Crystal record: RbCoZrF7 (Cmcm)

The starting structure is that of RbCdZrF7 (Cmcm), with Cd replaced by Co.

VASP relaxed the atoms and the lattice in PBE+U, with PBE PAW potentials (F, Co, Rb_sv, Zr_sv), a 520 eV cutoff, Gaussian smearing of 0.05 eV, U = 3.32 eV on Co d and 4×4×3 k-points along the computed cell's own vectors. r2SCAN was run once at that geometry, with no U, from the same starting spins. The spins are collinear and spin–orbit coupling is left out, so no moment has an orbital part. An atom's moment is the part within a sphere round it, so the atoms' moments needn't add up to the cell's. In a test, such moments on V to Ni lay typically 0.2 to 0.4 μB from measured ordered moments. In a test, a search of spin orders like the one below ended with antiparallel spins for three in four known antiferromagnets, and with parallel ones for seven in eight ferromagnets.

Computing times, on virtual CPUs of a shared Intel Xeon server
Method | k-points | Work | Runs | Total CPU time
PBE+U (VASP) | 4×4×3 | 1 cell of 20 atoms, relaxed | 4 | 81 min
r2SCAN (VASP) | 4×4×3 | 1 cell of 20 atoms, fixed geometry | 1 | 76 min
A total includes any relaxation, mostly from another method's geometry, and further runs for band edges, spin states, other properties or references, whose cells and meshes can differ.

The PBE+U formation energy is against the pure elements, each relaxed by the same method but with no U on Co. It includes the fitted corrections of Wang et al. (2021) that the Materials Project uses: −0.462 eV for each F and −1.638 eV for each Co. In a test on known compounds, such values lay typically 0.05 eV per atom from measured enthalpies, and over 0.18 in one case of ten. It doesn't show whether the crystal is stable against other compounds.

The crystal is orthorhombic, Cmcm (No. 63), with a = 6.591 Å, b = 10.984 Å, c = 8.307 Å. These and the sites are of the conventional cell, and the computed one has 20 atoms.

Element | Site | Position | Spin moment in PBE+U (μB) | Spin moment in r2SCAN (μB)
F | 8f | 0, 0.1965, 0.0050 | 0.02 | 0.02
F | 8g | 0.3079, 0.1428, 1/4 | 0.02 | 0.03
F | 8g | 0.1883, 0.3473, 1/4 | 0.03 | 0.03
F | 4c | 0, 0.0008, 1/4 | 0.02 | 0.03
Co | 4c | 0, 0.1920, 3/4 | 2.80 | 2.77
Rb | 4b | 0, 1/2, 0 | 0.00 | 0.00
Zr | 4c | 0, 0.1892, 1/4 | 0.02 | 0.01

Net spin moment of the 20-atom cell: PBE+U gives 6.00 μB, r2SCAN gives 6.00 μB
Formation energy: PBE+U gives −3.402 eV/atom
Volume: PBE+U gives 15.04 Å³ per atom

In PBE+U the state given has parallel spins, and a gap at the computed k-points. Its spins started with sizes of 4 μB on Co. The crystal was first relaxed from a start with parallel spins, and one other pattern of signs was then tried at that geometry. The first state is the one given. The other had antiparallel spins that cancel, and lay within 1 meV per atom of Co of it, above or below. So small a difference leaves the true order open. The relaxation kept the symmetry of the atoms and their starting spins. Any distortions of under 0.02 Å were then averaged out.